Computed properties of Co5Ni3Ge5Si3 (Pm)

This crystal was modelled from Ni8Ge5Si3 (Pm; itself made from NiGe by substitution) by replacing 62.5% of the Ni by Co in an ordered pattern.

Method
Structure relaxed by PBE in the program VASP. Relaxed separately: the machine-learned potential SevenNet-0.

Computing times, on virtual CPUs of a shared Intel Xeon (Granite Rapids) server
Method | k-points | One run
PBE (VASP) | 6×9×3 | 1.7 min on 16 CPUs
SevenNet-0 | n/a | under 1 s on 1 CPU
One run is the wall time to compute the 16-atom cell from scratch, at fixed geometry with those k-points, plus any analysis of its bands, orbitals and charges, which differs between methods.

The density of states is a broadened average over interpolated bands, and can be 20% or more from the value at the Fermi level itself. The properties listed below are for a state with no moment on Co or Ni.

Properties
Formation energy (eV/atom): PBE gives −0.345, SevenNet-0 gives −0.375
Volume per atom (Å³): PBE gives 12.86, SevenNet-0 gives 12.73
Bulk modulus (GPa): SevenNet-0 gives 161
Density of states within 0.4 eV of E_F (states/eV per atom): PBE gives 0.47

It has no band gap in PBE, and the states at the Fermi level are mainly Co d.

Stability
At 0 K, SevenNet-0 finds no imaginary vibration in a supercell of 64 atoms.

Structure
The crystal is monoclinic (Pm). Its primitive cell in extended XYZ format, in Å:
16
Lattice="5.3012 0 0.0017 0 3.2614 0 0.001 0 11.8967" pbc="T T T"
Si 1.006 1.631 3.434
Si 1.626 0 6.411
Si 4.339 0 8.475
Co 2.556 0 4.154
Co 0.025 1.631 1.228
Co 2.664 0 10.051
Co 5.273 0 10.674
Co 0.039 1.631 7.094
Ni 2.636 1.631 1.857
Ni 0.017 0 4.807
Ni 2.706 1.631 7.747
Ge 1.607 0 0.414
Ge 3.627 1.631 5.502
Ge 4.293 0 2.566
Ge 3.7 1.631 11.427
Ge 1.002 1.631 9.345